Relaxed structures: Ti4BiN2S

One point defect at a time was put into Ti4BiN2S: Ti vacancy (site 2 of 2); Ti-on-Bi antisite. The perfect cell has 32 atoms. Its lattice was held, and the atoms relaxed.

Ti4BiN2S (P-6m2), relaxed in PBEsol:
{"group": "P-6m2", "cell": {"a": 3.21, "c": 11.992}, "sites": [["Bi", "1a", 0, 0, 0], ["N", "2i", "2/3", "1/3", 0.273], ["S", "1d", "1/3", "2/3", 0.5], ["Ti", "2g", 0, 0, 0.3598], ["Ti", "2h", "1/3", "2/3", 0.1923]]}

A neutral Ti vacancy (site 2 of 2) in Ti4BiN2S (P-6m2), 32-atom cell, relaxed in r2SCAN:
{"group": "P3m1", "cell": {"a": 6.498, "c": 12.026}, "sites": [["Bi", "1b", "1/3", "2/3", 0.0018], ["Bi", "3d", 0.3315, 0.1657, 0.0009], ["N", "1c", "2/3", "1/3", 0.2695], ["N", "1c", "2/3", "1/3", 0.7258], ["N", "3d", 0.1656, 0.3312, 0.7264], ["N", "3d", 0.1706, 0.3413, 0.276], ["S", "1a", 0, 0, 0.4972], ["S", "3d", 0.5011, 0.0021, 0.5], ["Ti", "1a", 0, 0, 0.8089], ["Ti", "1b", "1/3", "2/3", 0.3659], ["Ti", "1b", "1/3", "2/3", 0.6412], ["Ti", "3d", 0.0071, 0.5036, 0.1951], ["Ti", "3d", 0.3201, 0.1601, 0.3552], ["Ti", "3d", 0.335, 0.1675, 0.6397], ["Ti", "3d", 0.5013, 0.0026, 0.8059]]}

A neutral Ti vacancy (site 2 of 2) in Ti4BiN2S (P-6m2), 32-atom cell, relaxed in PBEsol:
{"group": "P3m1", "cell": {"a": 6.42, "c": 11.992}, "sites": [["Bi", "1b", "1/3", "2/3", 0.0012], ["Bi", "3d", 0.331, 0.1655, 0.0019], ["N", "1c", "2/3", "1/3", 0.2699], ["N", "1c", "2/3", "1/3", 0.7255], ["N", "3d", 0.1658, 0.3317, 0.7261], ["N", "3d", 0.1696, 0.3392, 0.2754], ["S", "1a", 0, 0, 0.4975], ["S", "3d", 0.5011, 0.0022, 0.4998], ["Ti", "1a", 0, 0, 0.8089], ["Ti", "1b", "1/3", "2/3", 0.3665], ["Ti", "1b", "1/3", "2/3", 0.6397], ["Ti", "3d", 0.0075, 0.5037, 0.1954], ["Ti", "3d", 0.3217, 0.1608, 0.3565], ["Ti", "3d", 0.3345, 0.1672, 0.6385], ["Ti", "3d", 0.5012, 0.0023, 0.8059]]}

A neutral Ti-on-Bi antisite in Ti4BiN2S (P-6m2), 32-atom cell, relaxed in r2SCAN:
{"group": "P-6m2", "cell": {"a": 6.498, "c": 12.026}, "sites": [["Bi", "3j", 0.0005, 0.5003, 0], ["N", "2h", "1/3", "2/3", 0.2729], ["N", "6n", 0.3336, 0.1668, 0.2758], ["S", "1f", "2/3", "1/3", 0.5], ["S", "3k", 0.1671, 0.3343, 0.5], ["Ti", "1a", 0, 0, 0], ["Ti", "2g", 0, 0, 0.3622], ["Ti", "2i", "2/3", "1/3", 0.1948], ["Ti", "6n", 0.0014, 0.5007, 0.3607], ["Ti", "6n", 0.1609, 0.3218, 0.1934]]}

A neutral Ti-on-Bi antisite in Ti4BiN2S (P-6m2), 32-atom cell, relaxed in PBEsol:
{"group": "P-6m2", "cell": {"a": 6.42, "c": 11.992}, "sites": [["Bi", "3j", 0.0004, 0.5002, 0], ["N", "2h", "1/3", "2/3", 0.2731], ["N", "6n", 0.3333, 0.1667, 0.2756], ["S", "1f", "2/3", "1/3", 0.5], ["S", "3k", 0.1671, 0.3341, 0.5], ["Ti", "1a", 0, 0, 0], ["Ti", "2g", 0, 0, 0.3631], ["Ti", "2i", "2/3", "1/3", 0.1945], ["Ti", "6n", 0.0014, 0.5007, 0.3619], ["Ti", "6n", 0.1621, 0.3243, 0.1932]]}
